Crystal record: SnV4Ge5 (I-4)

SnV4Ge5 was derived from SnSi4Ge5 (I-4; itself made from SiGe by substitution) by replacing Si by V.

We optimised the atoms and lattice with plane-wave r2SCAN in VASP, keeping the symmetry. We then ran LDA (GPAW) on the result. For comparison we relaxed it with PBEsol (VASP) and the machine-learned potential PET-OMAD-S.

Computing times, on virtual CPUs of a shared Intel Xeon server
Method | k-points | One run
r2SCAN (VASP) | 6×6×6 | not given
PBEsol (VASP) | 6×6×6 | not given
LDA (GPAW) | 6×6×6 | 2.8 min on 4 CPUs
PET-OMAD-S | n/a | under 1 s on 1 CPU
One run is the wall time to compute the 10-atom cell from scratch, at fixed geometry with those k-points, plus any analysis of its bands, orbitals and charges, which differs between methods.

An atom moved by 1.1 Å as the cell relaxed, so its bonds may not be those that it was built with. The cell's proportions changed by 58% as it relaxed. A machine-learned potential finds that this structure, once disturbed, distorts and gains at least 160 meV per atom. The density of states is a broadened average over interpolated bands, and can be 20% or more from the value at the Fermi level itself.

The crystal is tetragonal (I-4). Its primitive cell in POSCAR format:
SnV4Ge5
1.0
-3.5567 -3.5697 -3.5697
-3.5567 3.5697 3.5697
3.5567 3.5697 -3.5697
V Ge Sn
4 5 1
Direct
0.9984 0.5608 0.7133
0.7149 0.0016 0.5624
0.4392 0.1525 0.4376
0.8475 0.2851 0.2867
0.4775 0.8011 0.0685
0.1989 0.2674 0.6764
0.5911 0.5225 0.3236
0.7326 0.4089 0.9315
0.25 0.75 0.5
0 0 0

At 0 K, PET-OMAD-S finds it unstable, with imaginary vibration at the zone centre (down to 107i cm⁻¹). In r2SCAN it is unstable against its elements.

Property | Method and value
Formation energy (eV/atom) | r2SCAN gives 0.217, PBEsol gives 0.145, PET-OMAD-S gives 0.145
Volume per atom (Å³) | r2SCAN gives 18.13, PBEsol gives 17.70, PET-OMAD-S gives 17.58
Density of states at E_F (states/eV per atom) | r2SCAN gives 0.83, PBEsol gives 0.91, LDA gives 0.95

It has no band gap in r2SCAN, and the states at the Fermi level are mainly V d.